Relaxed structures: LiCa2PO

In LiCa2PO, every P atom was replaced by As, Sb or Bi. Each began in the structure of LiCa2PO, and the atoms and the lattice relaxed within its symmetry.

LiCa2PO (P4/mmm), relaxed in HSE06 (VASP):
{"group": "P4/mmm", "cell": {"a": 4.645, "c": 3.985}, "sites": [["Ca", "2e", 0, 0.5, 0.5], ["Li", "1a", 0, 0, 0], ["O", "1b", 0, 0, 0.5], ["P", "1c", 0.5, 0.5, 0]]}

LiCa2PO (P4/mmm), relaxed in PBEsol (VASP):
{"group": "P4/mmm", "cell": {"a": 4.609, "c": 3.967}, "sites": [["Ca", "2e", 0, 0.5, 0.5], ["Li", "1a", 0, 0, 0], ["O", "1b", 0, 0, 0.5], ["P", "1c", 0.5, 0.5, 0]]}

LiCa2PO (P4/mmm), relaxed in rMS-RPBEl (VASP):
{"group": "P4/mmm", "cell": {"a": 4.709, "c": 4.048}, "sites": [["Ca", "2e", 0, 0.5, 0.5], ["Li", "1a", 0, 0, 0], ["O", "1b", 0, 0, 0.5], ["P", "1c", 0.5, 0.5, 0]]}

LiCa2PO (P4/mmm), relaxed in r2SCAN+D3(BJ) (VASP):
{"group": "P4/mmm", "cell": {"a": 4.622, "c": 3.963}, "sites": [["Ca", "2e", 0, 0.5, 0.5], ["Li", "1a", 0, 0, 0], ["O", "1b", 0, 0, 0.5], ["P", "1c", 0.5, 0.5, 0]]}

LiCa2PO (P4/mmm), relaxed in LDA (SIESTA):
{"group": "P4/mmm", "cell": {"a": 4.559, "c": 3.928}, "sites": [["Ca", "2e", 0, 0.5, 0.5], ["Li", "1a", 0, 0, 0], ["O", "1b", 0, 0, 0.5], ["P", "1c", 0.5, 0.5, 0]]}

LiCa2AsO (P4/mmm), relaxed in HSE06 (VASP):
{"group": "P4/mmm", "cell": {"a": 4.685, "c": 4.079}, "sites": [["As", "1c", 0.5, 0.5, 0], ["Ca", "2e", 0, 0.5, 0.5], ["Li", "1a", 0, 0, 0], ["O", "1b", 0, 0, 0.5]]}

LiCa2AsO (P4/mmm), relaxed in PBEsol (VASP):
{"group": "P4/mmm", "cell": {"a": 4.647, "c": 4.06}, "sites": [["As", "1c", 0.5, 0.5, 0], ["Ca", "2e", 0, 0.5, 0.5], ["Li", "1a", 0, 0, 0], ["O", "1b", 0, 0, 0.5]]}

LiCa2AsO (P4/mmm), relaxed in rMS-RPBEl (VASP):
{"group": "P4/mmm", "cell": {"a": 4.751, "c": 4.136}, "sites": [["As", "1c", 0.5, 0.5, 0], ["Ca", "2e", 0, 0.5, 0.5], ["Li", "1a", 0, 0, 0], ["O", "1b", 0, 0, 0.5]]}

LiCa2AsO (P4/mmm), relaxed in r2SCAN+D3(BJ) (VASP):
{"group": "P4/mmm", "cell": {"a": 4.657, "c": 4.053}, "sites": [["As", "1c", 0.5, 0.5, 0], ["Ca", "2e", 0, 0.5, 0.5], ["Li", "1a", 0, 0, 0], ["O", "1b", 0, 0, 0.5]]}

LiCa2AsO (P4/mmm), relaxed in LDA (SIESTA):
{"group": "P4/mmm", "cell": {"a": 4.593, "c": 4.016}, "sites": [["As", "1c", 0.5, 0.5, 0], ["Ca", "2e", 0, 0.5, 0.5], ["Li", "1a", 0, 0, 0], ["O", "1b", 0, 0, 0.5]]}

LiCa2SbO (P4/mmm), relaxed in HSE06 (VASP):
{"group": "P4/mmm", "cell": {"a": 4.773, "c": 4.36}, "sites": [["Ca", "2e", 0, 0.5, 0.5], ["Li", "1a", 0, 0, 0], ["O", "1b", 0, 0, 0.5], ["Sb", "1c", 0.5, 0.5, 0]]}

LiCa2SbO (P4/mmm), relaxed in PBEsol (VASP):
{"group": "P4/mmm", "cell": {"a": 4.729, "c": 4.329}, "sites": [["Ca", "2e", 0, 0.5, 0.5], ["Li", "1a", 0, 0, 0], ["O", "1b", 0, 0, 0.5], ["Sb", "1c", 0.5, 0.5, 0]]}

LiCa2SbO (P4/mmm), relaxed in rMS-RPBEl (VASP):
{"group": "P4/mmm", "cell": {"a": 4.839, "c": 4.421}, "sites": [["Ca", "2e", 0, 0.5, 0.5], ["Li", "1a", 0, 0, 0], ["O", "1b", 0, 0, 0.5], ["Sb", "1c", 0.5, 0.5, 0]]}

LiCa2SbO (P4/mmm), relaxed in r2SCAN+D3(BJ) (VASP):
{"group": "P4/mmm", "cell": {"a": 4.746, "c": 4.327}, "sites": [["Ca", "2e", 0, 0.5, 0.5], ["Li", "1a", 0, 0, 0], ["O", "1b", 0, 0, 0.5], ["Sb", "1c", 0.5, 0.5, 0]]}

LiCa2SbO (P4/mmm), relaxed in LDA (SIESTA):
{"group": "P4/mmm", "cell": {"a": 4.671, "c": 4.277}, "sites": [["Ca", "2e", 0, 0.5, 0.5], ["Li", "1a", 0, 0, 0], ["O", "1b", 0, 0, 0.5], ["Sb", "1c", 0.5, 0.5, 0]]}

LiCa2BiO (P4/mmm), relaxed in PBEsol (VASP):
{"group": "P4/mmm", "cell": {"a": 4.753, "c": 4.422}, "sites": [["Bi", "1c", 0.5, 0.5, 0], ["Ca", "2e", 0, 0.5, 0.5], ["Li", "1a", 0, 0, 0], ["O", "1b", 0, 0, 0.5]]}

LiCa2BiO (P4/mmm), relaxed in r2SCAN (VASP):
{"group": "P4/mmm", "cell": {"a": 4.799, "c": 4.443}, "sites": [["Bi", "1c", 0.5, 0.5, 0], ["Ca", "2e", 0, 0.5, 0.5], ["Li", "1a", 0, 0, 0], ["O", "1b", 0, 0, 0.5]]}

LiCa2BiO (P4/mmm), relaxed in rMS-RPBEl (VASP):
{"group": "P4/mmm", "cell": {"a": 4.866, "c": 4.505}, "sites": [["Bi", "1c", 0.5, 0.5, 0], ["Ca", "2e", 0, 0.5, 0.5], ["Li", "1a", 0, 0, 0], ["O", "1b", 0, 0, 0.5]]}

LiCa2BiO (P4/mmm), relaxed in r2SCAN+D3(BJ) (VASP):
{"group": "P4/mmm", "cell": {"a": 4.772, "c": 4.421}, "sites": [["Bi", "1c", 0.5, 0.5, 0], ["Ca", "2e", 0, 0.5, 0.5], ["Li", "1a", 0, 0, 0], ["O", "1b", 0, 0, 0.5]]}

LiCa2BiO (P4/mmm), relaxed in LDA (SIESTA):
{"group": "P4/mmm", "cell": {"a": 4.697, "c": 4.366}, "sites": [["Bi", "1c", 0.5, 0.5, 0], ["Ca", "2e", 0, 0.5, 0.5], ["Li", "1a", 0, 0, 0], ["O", "1b", 0, 0, 0.5]]}

LiCa2AsO (P4/mmm), held on the lattice of LiCa2PO, relaxed in HSE06 (VASP):
{"group": "P4/mmm", "cell": {"a": 4.645, "c": 3.984}, "sites": [["As", "1c", 0.5, 0.5, 0], ["Ca", "2e", 0, 0.5, 0.5], ["Li", "1a", 0, 0, 0], ["O", "1b", 0, 0, 0.5]]}

LiCa2AsO (P4/mmm), held on the lattice of LiCa2PO, relaxed in PBEsol (VASP):
{"group": "P4/mmm", "cell": {"a": 4.609, "c": 3.967}, "sites": [["As", "1c", 0.5, 0.5, 0], ["Ca", "2e", 0, 0.5, 0.5], ["Li", "1a", 0, 0, 0], ["O", "1b", 0, 0, 0.5]]}

LiCa2AsO (P4/mmm), held on the lattice of LiCa2PO, relaxed in rMS-RPBEl (VASP):
{"group": "P4/mmm", "cell": {"a": 4.709, "c": 4.048}, "sites": [["As", "1c", 0.5, 0.5, 0], ["Ca", "2e", 0, 0.5, 0.5], ["Li", "1a", 0, 0, 0], ["O", "1b", 0, 0, 0.5]]}

LiCa2AsO (P4/mmm), held on the lattice of LiCa2PO, relaxed in r2SCAN+D3(BJ) (VASP):
{"group": "P4/mmm", "cell": {"a": 4.621, "c": 3.963}, "sites": [["As", "1c", 0.5, 0.5, 0], ["Ca", "2e", 0, 0.5, 0.5], ["Li", "1a", 0, 0, 0], ["O", "1b", 0, 0, 0.5]]}

LiCa2AsO (P4/mmm), held on the lattice of LiCa2PO, relaxed in LDA (SIESTA):
{"group": "P4/mmm", "cell": {"a": 4.559, "c": 3.928}, "sites": [["As", "1c", 0.5, 0.5, 0], ["Ca", "2e", 0, 0.5, 0.5], ["Li", "1a", 0, 0, 0], ["O", "1b", 0, 0, 0.5]]}
